Monoclinic IrPtS2Te2 from first principles

The starting structure is that of PtTe2 (P-3m1), with 1/2 of the Pt replaced by Ir and 1/2 of the Te replaced by S in one ordered arrangement.

We optimised the atoms and lattice with plane-wave PBE+D3(BJ) in VASP, keeping the symmetry.

Computing times, on virtual CPUs of a shared server
Method | k-points | One run
PBE+D3(BJ) (VASP) | 11×11×11 | 3 min on 16 CPUs
One run is the wall time to compute the 6-atom cell from scratch, at fixed geometry with those k-points, plus any analysis of its bands, orbitals and charges, which differs between methods.

The density of states is a broadened average over interpolated bands, and can be 20% or more from the value at the Fermi level itself. The formation energy's elemental references include the S8 molecule. The k-mesh alone can make changes of about 3% in the density of states, so its trend here is hardly resolved.

The crystal is monoclinic, Cm (No. 8), with a = 11.693 Å, b = 3.774 Å, c = 6.570 Å, β = 124.2°. Its sites are S 2a (0.6259, 0, 0.286), 2a (0.1298, 0, 0.804); Te 2a (0.3607, 0, 0.697), 2a (0.8626, 0, 0.192); Ir 2a (0.0101, 0, 0.010); Pt 2a (0.5109, 0, 0.512).

Method | Formation energy (eV/atom) | Volume per atom (Å³) | Density of states at E_F (states/eV per atom)
PBE+D3(BJ) | −0.353 | 19.99 | 0.28

It has no band gap in PBE+D3(BJ).